Computed properties of TaPtSi (Cmcm)

TaPtSi was derived from TaCoSi (Pnma) by replacing Co by Pt, then relaxing it anew from a structure of space group Cmcm.

Method
VASP relaxed the cell in r2SCAN, with PBE PAW potentials (Si, Ta_pv, Pt), a 450 eV cutoff, Gaussian smearing of 0.1 eV. That geometry also served for the hybrid HSE06 (VASP). A copy was also relaxed with PBEsol (VASP) and the machine-learned potential PET-OMat-S.

Computing times, on virtual CPUs of a shared Intel Xeon server
Method | k-points | One run
r2SCAN (VASP) | 11×11×7 | 3.6 min on 2 CPUs
PBEsol (VASP) | 11×11×7 | 2.3 min on 1 CPU
MS-B86bl (VASP) | 11×11×7 | 2.8 min on 2 CPUs
HSE06 (VASP) | 10×10×6 | 39 min on 16 CPUs
PET-OMat-S | n/a | under 1 s on 1 CPU
One run is the wall time to compute the 6-atom cell from scratch, at fixed geometry with those k-points, plus any analysis of its bands, orbitals and charges, which differs between methods. HSE06 (VASP) takes its exact exchange from every second k-point along each axis.

HSE06 tends to make a metal's bands too wide and its moments too large, so a GGA is often nearer to measurement. The density of states is a broadened average over interpolated bands, and can be 20% or more from the value at the Fermi level itself.

Structure
Orthorhombic, Cmcm (No. 63), with a = 3.781 Å, b = 9.228 Å, c = 5.246 Å
Si 4c (0, 0.399, 1/4)
Pt 4a (0, 0, 0)
Ta 4c (0, 0.708, 1/4)

Properties
Property | r2SCAN | HSE06 | PBEsol | PET-OMat-S
Formation energy (eV/atom) | −0.561 | n/a | −0.596 | −0.528
Volume per atom (Å³) | 15.25 | n/a | 15.07 | 15.48
Bulk modulus (GPa) | 242 | n/a | 244 | 209
Density of states at E_F (states/eV per atom) | 0.58 | 0.48 | 0.58 | n/a
Shear modulus (GPa) | 92 | n/a | 95 | 81
Debye temperature from elasticity (K) | 337 | n/a | 342 | 318
Highest phonon at Γ (cm⁻¹) | n/a | n/a | 412 | 396

It has no band gap in r2SCAN, and the states at the Fermi level are mainly Ta d and Pt d. It has none in HSE06 either.

Experiment
A sample of this composition has been made, with a cell that fits Pnma (Ackerbauer, 2009).

Stability
At 0 K, PBEsol finds no imaginary vibration at the zone centre, though PET-OMat-S finds a vibration that is very soft or unstable. In r2SCAN another structure, of space group Pnma, lies 189 meV/atom lower.